Relaxed structures: Na3AuIn2

One point defect at a time was put into Na3AuIn2: In vacancy; Au vacancy. The perfect cell has 24 atoms. Its lattice was held, and the atoms relaxed.

A neutral In vacancy in Na3AuIn2 (Fd-3m), 24-atom cell, relaxed in r2SCAN (VASP):
{"group": "R3m", "cell": {"a": 9.548, "c": 23.389}, "sites": [["Au", "3a", 0, 0, 0.375], ["Au", "9b", 0.1699, 0.3398, 0.2111], ["In", "3a", 0, 0, 0.5854], ["In", "9b", 0.1102, 0.5551, 0.1394], ["In", "9b", 0.215, 0.1075, 0.2735], ["Na", "9b", 0.0332, 0.5166, 0.4858], ["Na", "9b", 0.0563, 0.5282, 0.7338], ["Na", "9b", 0.1934, 0.3868, 0.3483], ["Na", "9b", 0.1984, 0.3968, 0.599]]}

A neutral In vacancy in Na3AuIn2 (Fd-3m), 24-atom cell, relaxed in PBEsol (VASP):
{"group": "R3m", "cell": {"a": 9.488, "c": 23.24}, "sites": [["Au", "3a", 0, 0, 0.3743], ["Au", "9b", 0.1704, 0.3408, 0.211], ["In", "3a", 0, 0, 0.5859], ["In", "9b", 0.1111, 0.5555, 0.1393], ["In", "9b", 0.2149, 0.1075, 0.2725], ["Na", "9b", 0.0463, 0.5231, 0.4848], ["Na", "9b", 0.0613, 0.5306, 0.7343], ["Na", "9b", 0.1947, 0.3893, 0.349], ["Na", "9b", 0.2, 0.4001, 0.6001]]}

A neutral Au vacancy in Na3AuIn2 (Fd-3m), 24-atom cell, relaxed in r2SCAN (VASP):
{"group": "R-3m", "cell": {"a": 9.548, "c": 23.389}, "sites": [["Au", "9d", 0, 0.5, 0.5], ["In", "6c", 0, 0, 0.21], ["In", "18h", 0.1082, 0.2164, 0.0972], ["Na", "18h", 0.0572, 0.5286, 0.3604], ["Na", "18h", 0.0604, 0.5302, 0.1102]]}

A neutral Au vacancy in Na3AuIn2 (Fd-3m), 24-atom cell, relaxed in PBEsol (VASP):
{"group": "R-3m", "cell": {"a": 9.488, "c": 23.24}, "sites": [["Au", "9d", 0, 0.5, 0.5], ["In", "6c", 0, 0, 0.2095], ["In", "18h", 0.1081, 0.2162, 0.0965], ["Na", "18h", 0.0621, 0.5311, 0.3592], ["Na", "18h", 0.0634, 0.5317, 0.1096]]}
